Computed properties of AcInSe2 (P21/m)

This crystal was derived from AcGaTe2 (P21/m) by replacing Ga by Al, then replacing Al by In, then replacing Te by Se.

Method
Structure relaxed by r2SCAN in our DFT code. Also run on that structure: the hybrid HSE06 (VASP) and PBEsol+SOC (VASP). Relaxed separately: PBEsol (our DFT code).

Computing times, on virtual CPUs of a shared Intel Xeon server
Method | k-points | One run
r2SCAN (our DFT code) | 4×5×3 | 2.5 min on 1 CPU
PBEsol (our DFT code) | 4×5×3 | 1.8 min on 1 CPU
PBEsol+SOC (VASP) | 4×5×3 | not given
r2SCAN (our DFT code, second run) | 4×5×3 | 2 min on 1 CPU
MN15-L (VASP) | 4×5×3 | not given
r2SCANh (our DFT code) | 2×3×2 | 3.8 min on 1 CPU
HSE06 (VASP) | 2×3×2 | not given
One run is the wall time to compute the 8-atom cell from scratch, at fixed geometry with those k-points, plus any analysis of its bands, orbitals and charges, which differs between methods.

Structure
data_AcInSe2
_symmetry_space_group_name_H-M 'P21/m'
_symmetry_Int_Tables_number 11
_cell_length_a 6.246
_cell_length_b 4.621
_cell_length_c 8.561
_cell_angle_alpha 90
_cell_angle_beta 109.97
_cell_angle_gamma 90
loop_
_atom_site_label
_atom_site_fract_x
_atom_site_fract_y
_atom_site_fract_z
In1 0.214 0.75 0.184
Se1 0.2408 0.25 0.9284
Se2 0.21 0.25 0.4276
Ac1 0.6599 0.25 0.2986

Stability
At 0 K, r2SCAN finds no imaginary vibration at the zone centre.

Properties
Property | Method and value
Band gap (eV) | r2SCAN gives 1.76, HSE06 gives 1.94, PBEsol gives 1.29, PBEsol+SOC gives 1.34
Formation energy (eV/atom) | r2SCAN gives −1.623, PBEsol gives −1.382
Volume per atom (Å³) | r2SCAN gives 29.03, PBEsol gives 27.71
Mean static permittivity | r2SCAN gives 26.6, PBEsol gives 26.8
Bulk modulus (GPa) | PBEsol gives 55
Harmonic-mean electron mass (m_e) | r2SCAN gives 0.538, PBEsol gives 0.437
Harmonic-mean hole mass (m_e) | r2SCAN gives 1.07, PBEsol gives 1.57
Mean electronic permittivity | r2SCAN gives 9.57, PBEsol gives 11.73

In r2SCAN the gap is indirect; the valence edge is mainly Se p and In s.